Relaxed structures: SnGe3

One point defect at a time was put into SnGe3: Sn-on-Ge antisite (next to 2 Ge and 2 Sn); Ge vacancy (next to 3 Ge and 1 Sn); Sn vacancy. The perfect cell has 32 atoms. Its lattice was held, and the atoms relaxed.

SnGe3 (Fmm2), relaxed in r2SCAN:
{"group": "Fmm2", "cell": {"a": 4.169, "b": 9.998, "c": 10.457}, "sites": [["Ge", "4a", 0, 0, 0.1685], ["Ge", "8c", 0, 0.182, 0.0064], ["Sn", "4a", 0, 0, 0.8187]]}

A neutral Sn-on-Ge antisite (next to 2 Ge and 2 Sn) in SnGe3 (Fmm2), 32-atom cell, relaxed in r2SCAN:
{"group": "Imm2", "cell": {"a": 9.998, "b": 16.677, "c": 10.457}, "sites": [["Ge", "2b", 0, 0.5, 0.8334], ["Ge", "4c", 0.1825, 0.5, 0.9944], ["Ge", "4c", 0.1889, 0, 0.0018], ["Ge", "4d", 0, 0.1256, 0.3283], ["Ge", "4d", 0, 0.2498, 0.8323], ["Ge", "4d", 0, 0.3753, 0.3341], ["Ge", "8e", 0.1801, 0.3744, 0.498], ["Ge", "8e", 0.1815, 0.2494, 0.9932], ["Ge", "8e", 0.1833, 0.1262, 0.4885], ["Sn", "2a", 0, 0, 0.1815], ["Sn", "2a", 0, 0, 0.8267], ["Sn", "2b", 0, 0.5, 0.1829], ["Sn", "4d", 0, 0.1318, 0.6713], ["Sn", "4d", 0, 0.2516, 0.181], ["Sn", "4d", 0, 0.3747, 0.6855]]}

A neutral Sn-on-Ge antisite (next to 2 Ge and 2 Sn) in SnGe3 (Fmm2), 32-atom cell, relaxed in PBEsol:
{"group": "Imm2", "cell": {"a": 9.973, "b": 16.651, "c": 10.463}, "sites": [["Ge", "2b", 0, 0.5, 0.1667], ["Ge", "4c", 0.1823, 0.5, 0.0054], ["Ge", "4c", 0.1888, 0, 0.9982], ["Ge", "4d", 0, 0.1256, 0.672], ["Ge", "4d", 0, 0.2496, 0.1677], ["Ge", "4d", 0, 0.3753, 0.666], ["Ge", "8e", 0.1799, 0.3743, 0.5018], ["Ge", "8e", 0.1814, 0.2494, 0.0066], ["Ge", "8e", 0.1834, 0.1261, 0.5117], ["Sn", "2a", 0, 0, 0.1737], ["Sn", "2a", 0, 0, 0.8188], ["Sn", "2b", 0, 0.5, 0.8171], ["Sn", "4d", 0, 0.1318, 0.3291], ["Sn", "4d", 0, 0.2517, 0.8191], ["Sn", "4d", 0, 0.3747, 0.3143]]}

A neutral Sn vacancy in SnGe3 (Fmm2), 32-atom cell, relaxed in r2SCAN:
{"group": "Imm2", "cell": {"a": 9.998, "b": 16.677, "c": 10.457}, "sites": [["Ge", "2a", 0, 0, 0.3345], ["Ge", "2b", 0, 0.5, 0.3341], ["Ge", "4c", 0.1784, 0, 0.5002], ["Ge", "4c", 0.1804, 0.5, 0.4982], ["Ge", "4d", 0, 0.0975, 0.8212], ["Ge", "4d", 0, 0.2494, 0.331], ["Ge", "4d", 0, 0.3704, 0.8318], ["Ge", "8e", 0.1799, 0.1225, 0.989], ["Ge", "8e", 0.1828, 0.2507, 0.4932], ["Ge", "8e", 0.1836, 0.3752, 0.9952], ["Sn", "2b", 0, 0.5, 0.6855], ["Sn", "4d", 0, 0.1242, 0.1799], ["Sn", "4d", 0, 0.238, 0.6832], ["Sn", "4d", 0, 0.3753, 0.182]]}

A neutral Sn vacancy in SnGe3 (Fmm2), 32-atom cell, relaxed in PBEsol:
{"group": "Imm2", "cell": {"a": 9.973, "b": 16.651, "c": 10.463}, "sites": [["Ge", "2a", 0, 0, 0.6653], ["Ge", "2b", 0, 0.5, 0.6666], ["Ge", "4c", 0.171, 0, 0.4899], ["Ge", "4c", 0.1806, 0.5, 0.502], ["Ge", "4d", 0, 0.094, 0.1854], ["Ge", "4d", 0, 0.2486, 0.6686], ["Ge", "4d", 0, 0.3706, 0.1668], ["Ge", "8e", 0.1783, 0.1224, 0.0145], ["Ge", "8e", 0.1837, 0.2507, 0.5063], ["Ge", "8e", 0.1848, 0.3762, 0.0037], ["Sn", "2b", 0, 0.5, 0.3142], ["Sn", "4d", 0, 0.1237, 0.8214], ["Sn", "4d", 0, 0.2382, 0.3164], ["Sn", "4d", 0, 0.3747, 0.8178]]}
